Relaxed structures: Cd2Zn2S3Se

The amount of In in Cd2Zn2S3Se was varied, by putting it in place of one Cd atom (next to 2 S and 2 Se) in cells of 32 and 16 atoms. In each cell the atoms and the lattice relaxed.

In substituting for Cd (next to 2 S and 2 Se) in Cd2Zn2S3Se (Pm), 12.5% In, relaxed in PBE (VASP):
32
Lattice="-6.7707 0 7.0375 6.7717 0 7.0383 -6.7712 8.1268 -0.0004" pbc="T T T"
Zn 0.005 0 1.171
S -2.4 4.066 1.197
Cd -3.493 2.051 2.287
S -6.054 6.094 2.316
Cd -3.488 6.102 2.256
Se -2.386 2.032 4.669
Zn 0.095 2.06 4.668
Se -9.157 6.095 4.669
Zn -6.676 6.066 4.668
Se -2.397 6.086 4.686
Cd -3.461 0 5.933
S 0.762 0 5.88
In 3.325 0 5.914
S -6.048 4.059 5.886
S 0.723 4.068 5.887
Cd -3.495 4.029 5.956
S -2.39 0 8.228
Zn -0.019 0 8.249
S 4.361 0 8.199
Zn -6.798 4.066 8.212
S -2.4 4.061 8.235
Zn -0.027 4.06 8.213
Cd -3.487 2.025 9.294
Cd -3.493 6.076 9.325
S -6.053 2.033 9.354
S 0.714 2.032 9.371
S -6.057 6.094 9.371
Se -2.397 2.041 11.724
Zn 0.129 2.023 11.735
Zn -6.642 6.104 11.735
S 0.742 0 12.926
Cd -3.494 4.097 12.994

In substituting for Cd (next to 2 S and 2 Se) in Cd2Zn2S3Se (Pm), 25% In, relaxed in PBE (VASP):
16
Lattice="-6.8623 4.0498 -0.0373 6.8623 4.0498 0.0373 -0.0385 -4.0498 -7.0077" pbc="T T T"
Zn -0.093 0 -5.858
S -2.473 0 -5.83
Zn 0.019 4.05 -5.83
S 4.505 0 -5.748
S 0.735 -1.999 -4.713
Cd -3.552 2.034 -4.749
S 0.735 1.999 -4.713
Cd 3.31 2.016 -4.711
Zn 0.07 2.005 -2.375
Zn 0.07 6.094 -2.375
Se -2.432 2.002 -2.349
Se 4.43 2.048 -2.312
S 0.759 0 -1.169
S 0.613 4.05 -1.196
Cd -3.533 4.05 -1.107
In 3.281 4.05 -0.989
